Relaxed structures: Mn2Ag2AlS6

Films of Mn2Ag2AlS6 were cut with (010) or (110) faces. Each has the bulk's composition, and bare surfaces. Indices refer to the conventional cell of the ordered crystal (C2/m). The in-plane lattice was held at the bulk's, and all atoms relaxed.

The (010) surface of Mn2Ag2AlS6 (C2/m), 10.1 Å film, spin-polarized, relaxed in PBEsol:
22
Lattice="7.541 0.0003 0 -1.7318 5.5546 0 0 0 21.7948" pbc="T T F"
S 4.473 2.058 6.566
S 1.337 3.497 6.566
Ag -0.866 2.777 7.041
Mn 3.77 0 7.089
Al 2.905 2.777 8.155
S 2.138 0.534 8.487
S 3.671 5.021 8.487
Mn 3.77 0 10.043
S 4.385 2.236 10.051
Ag -0.866 2.777 10.066
S 1.424 3.319 10.051
Ag 0 0 11.728
S 2.29 0.541 11.744
S 3.519 5.013 11.744
Mn 2.905 2.777 11.752
S 4.537 2.244 13.308
S 1.272 3.311 13.308
Al 3.77 0 13.639
Mn 2.905 2.777 14.706
Ag 0 0 14.754
S 2.202 0.72 15.229
S 3.607 4.835 15.229

The (110) surface of Mn2Ag2AlS6 (C2/m), 9.7 Å film, spin-polarized, relaxed in PBEsol:
22
Lattice="7.541 0.0001 0 -0.8659 5.7771 0 0 0 21.8707" pbc="T T F"
S 5.254 4.365 6.441
S 3.301 1.749 6.945
Mn 4.856 0.149 7.196
Ag 1.161 1.408 7.83
S 6.384 1.402 8.266
Al 4.669 3.098 8.293
S 3.138 4.841 8.961
Ag 0.854 4.77 9.442
S 6.126 4.345 9.814
Mn 5.536 0.36 10.182
S 4.012 2.027 10.395
S 6.993 1.517 11.476
Mn 5.469 3.184 11.688
S 4.013 4.976 12.056
Ag 1.744 4.551 12.429
S -0.54 4.48 12.91
Al 6.337 0.446 13.578
S 4.621 2.141 13.605
Ag 2.303 2.136 14.041
Mn 6.149 3.394 14.675
S 0.163 1.795 14.926
S 4.885 4.956 15.43
